Crystal record: Cr2PI (P3m1)

Cr2PI was modelled from Mn2PI (P3m1; itself made from ZnTe by substitution) by replacing Mn by Cr.

We optimised the atoms and lattice with plane-wave rev-vdW-DF2 in VASP, keeping the symmetry.

Computing times, on virtual CPUs of a shared server
Method | k-points | One run
rev-vdW-DF2 (VASP) | 11×11×5 | 64 s on 2 CPUs
One run is the wall time to compute the 4-atom cell from scratch, at fixed geometry with those k-points, plus any analysis of its bands, orbitals and charges, which differs between methods.

An atom moved by 0.9 Å as the cell relaxed, so its bonds may not be those that it was built with. A machine-learned potential finds that this structure, once disturbed, distorts and gains at least 51 meV per atom. The density of states is a broadened average over interpolated bands, and can be 20% or more from the value at the Fermi level itself. The properties listed below are for a state with no moment on Cr. The formation energy's elemental references include the I2 molecule and orthorhombic P. The Fermi velocity is from interpolated bands, which at times puts it 10 to 20% too low.

The crystal is trigonal, P3m1 (No. 156), with a = 3.617 Å, c = 7.038 Å. Its sites are P 1b (1/3, 2/3, 0.446); Cr 1b (1/3, 2/3, 0.127), 1c (2/3, 1/3, 0.287); I 1c (2/3, 1/3, 0.890).

Formation energy (eV/atom): rev-vdW-DF2 gives 0.128
Volume per atom (Å³): rev-vdW-DF2 gives 19.93
Density of states at E_F (states/eV per atom): rev-vdW-DF2 gives 0.75
Mean Fermi velocity (10⁵ m/s): rev-vdW-DF2 gives 1.4

It has no band gap in rev-vdW-DF2, and the states at the Fermi level are mainly Cr d.

In rev-vdW-DF2 it is unstable against its elements.